Relaxed structures: Se

Shear strain was applied to pure Se between [0001] and [1-100]. The strain is the decrease of the right angle between them, in hundredths of a radian. Only the atoms relaxed in the strained cells.

Se (P3121), +0.75% shear strain between [0001] and [1-100], relaxed in HSE06+D3 (VASP) (doubtful: two programs disagree under rev-vdW-DF2):
{"group": "C2", "cell": {"a": 7.934, "b": 4.581, "c": 4.898, "beta": 90.44}, "sites": [["Se", "2a", 0, 0.2126, 0], ["Se", "4c", 0.1066, 0.8937, 0.6676]]}

Se (P3121), +0.75% shear strain between [0001] and [1-100], relaxed in rev-vdW-DF2 (VASP) (doubtful: two programs disagree under rev-vdW-DF2):
{"group": "C2", "cell": {"a": 7.123, "b": 4.113, "c": 5.165, "beta": 90.43}, "sites": [["Se", "2a", 0, 0.2456, 0], ["Se", "4c", 0.1236, 0.8772, 0.6675]]}

Se (P3121), +0.75% shear strain between [0001] and [1-100], relaxed in r2SCAN+D3(BJ) (VASP) (doubtful: two programs disagree under rev-vdW-DF2):
{"group": "C2", "cell": {"a": 7.476, "b": 4.316, "c": 5.022, "beta": 90.43}, "sites": [["Se", "2a", 0, 0.2264, 0], ["Se", "4c", 0.1138, 0.8868, 0.6676]]}

Se (P3121), +1.5% shear strain between [0001] and [1-100], relaxed in HSE06+D3 (VASP) (doubtful: two programs disagree under rev-vdW-DF2):
{"group": "C2", "cell": {"a": 7.934, "b": 4.581, "c": 4.898, "beta": 90.87}, "sites": [["Se", "2a", 0, 0.2123, 0], ["Se", "4c", 0.1068, 0.8939, 0.6687]]}

Se (P3121), +1.5% shear strain between [0001] and [1-100], relaxed in rev-vdW-DF2 (VASP) (doubtful: two programs disagree under rev-vdW-DF2):
{"group": "C2", "cell": {"a": 7.123, "b": 4.113, "c": 5.165, "beta": 90.86}, "sites": [["Se", "2a", 0, 0.2448, 0], ["Se", "4c", 0.124, 0.8776, 0.6682]]}

Se (P3121), +1.5% shear strain between [0001] and [1-100], relaxed in r2SCAN+D3(BJ) (VASP) (doubtful: two programs disagree under rev-vdW-DF2):
{"group": "C2", "cell": {"a": 7.476, "b": 4.316, "c": 5.022, "beta": 90.86}, "sites": [["Se", "2a", 0, 0.2258, 0], ["Se", "4c", 0.1141, 0.8871, 0.6685]]}

Se (P3121), +2.25% shear strain between [0001] and [1-100], relaxed in HSE06+D3 (VASP) (doubtful: two programs disagree under rev-vdW-DF2):
{"group": "C2", "cell": {"a": 7.934, "b": 4.581, "c": 4.899, "beta": 91.31}, "sites": [["Se", "2a", 0, 0.2119, 0], ["Se", "4c", 0.1069, 0.8941, 0.6698]]}

Se (P3121), +2.25% shear strain between [0001] and [1-100], relaxed in rev-vdW-DF2 (VASP) (doubtful: two programs disagree under rev-vdW-DF2):
{"group": "C2", "cell": {"a": 7.124, "b": 4.113, "c": 5.165, "beta": 91.29}, "sites": [["Se", "2a", 0, 0.244, 0], ["Se", "4c", 0.1243, 0.878, 0.6691]]}
